Cd4As3P5 (P2)

Cd4As3P5 was modelled from CdAs2 (I4122) by replacing 62.5% of the As by P in an ordered pattern.

Structure relaxed by r2SCAN in the program VASP. Also run on that structure: the hybrid HSE06 (VASP). Relaxed separately: PBEsol (VASP).

Computing times, on virtual CPUs of a shared AMD EPYC server
Method | k-points | One run
r2SCAN (VASP) | 5×3×3 | not given
PBEsol (VASP) | 5×3×3 | not given
GLLB-SC (GPAW) | 5×3×3 | 4 min on 2 CPUs
HSE06 (VASP) | 3×2×2 | not given
r2SCANh (VASP) | 3×2×2 | not given
One run is the wall time to compute the 12-atom cell from scratch, at fixed geometry with those k-points, plus any analysis of its bands, orbitals and charges, which differs between methods.

The formation energy's elemental references include orthorhombic P. The thermal expansion is from quasi-harmonic theory to first order, for the perfect crystal. Against 74 measured crystals, r2SCAN's mean coefficient was typically 10% off, and one time in ten 30% or more. PBEsol's was no worse, at 9% and 21%. The phonons were computed in supercells, with k-meshes of their own. The learned potential's expansion is only a rough guide: typically 10% off PBEsol's, and at times a third or more.

The crystal is monoclinic, P2 (No. 3), with a = 4.566 Å, b = 7.650 Å, c = 8.075 Å, β = 90.2°. Its sites are P 2e (0.756, 0.754, 0.169), 2e (0.251, 0.249, 0.673), 1a (0, 0.926, 0); As 1c (1/2, 0.560, 0), 1b (0, 0.056, 1/2), 1d (1/2, 0.440, 1/2); Cd 2e (0.377, 0.005, 0.239), 2e (0.113, 0.501, 0.250).

Method | Band gap (eV) | Formation energy (eV/atom) | Volume per atom (Å³) | Mean linear thermal expansion coefficient at 300 K (10⁻⁶/K)
r2SCAN | 0.87 | −0.148 | 23.51 | 8.47
HSE06 | 1.26 | n/a | n/a | n/a
PBEsol | 0.55 | −0.062 | 22.77 | 7.53

In r2SCAN the valence edge is mainly P p and As p. MN12-L in the program VASP has no result, as it failed a test of convergence.

At 0 K, r2SCAN finds no imaginary vibration at the zone centre. Its r2SCAN energy of mixing from CdAs2 and CdP2 in the I4122 structure is +18 meV/atom.